Relaxed structures: CaTiIrAl

The Al and Ti atoms of CaTiIrAl were arranged in different patterns on the sites that they share. All patterns used one cell of 16 atoms with 8 of these sites, and the atoms and the lattice relaxed.

CaTiIrAl (F-43m), relaxed in r2SCAN (VASP):
{"group": "F-43m", "cell": {"a": 6.455}, "sites": [["Al", "4c", 0.25, 0.25, 0.25], ["Ca", "4a", 0, 0, 0], ["Ir", "4b", 0, 0, 0.5], ["Ti", "4d", 0.25, 0.25, 0.75]]}

CaTiIrAl (P-42m), unstable to distortion according to a learned potential, relaxed in PBEsol (VASP):
{"group": "P-42m", "cell": {"a": 6.469, "c": 6.365}, "sites": [["Al", "1a", 0, 0, 0], ["Al", "1b", 0.5, 0.5, 0.5], ["Al", "2f", 0, 0.5, 0.5], ["Ca", "4n", 0.2498, 0.2498, 0.7447], ["Ir", "4n", 0.2534, 0.2534, 0.2364], ["Ti", "1c", 0, 0, 0.5], ["Ti", "1d", 0.5, 0.5, 0], ["Ti", "2e", 0, 0.5, 0]]}

CaTiIrAl (P4222), unstable to distortion according to a learned potential, relaxed in PBEsol (VASP):
{"group": "P4_222", "cell": {"a": 6.468, "c": 6.411}, "sites": [["Al", "2b", 0.5, 0.5, 0], ["Al", "2d", 0, 0.5, 0.5], ["Ca", "4n", 0.2542, 0.2542, 0.25], ["Ir", "4o", 0.2359, 0.2359, 0.75], ["Ti", "2a", 0, 0, 0], ["Ti", "2c", 0, 0.5, 0]]}

CaTiIrAl (P4/nmm), relaxed in PBEsol (VASP):
{"group": "P4/nmm", "origin": 2, "cell": {"a": 4.593, "c": 6.437}, "sites": [["Al", "2b", 0.25, 0.75, 0.5], ["Ca", "2c", 0.25, 0.25, 0.26], ["Ir", "2c", 0.25, 0.25, 0.7804], ["Ti", "2a", 0.25, 0.75, 0]]}
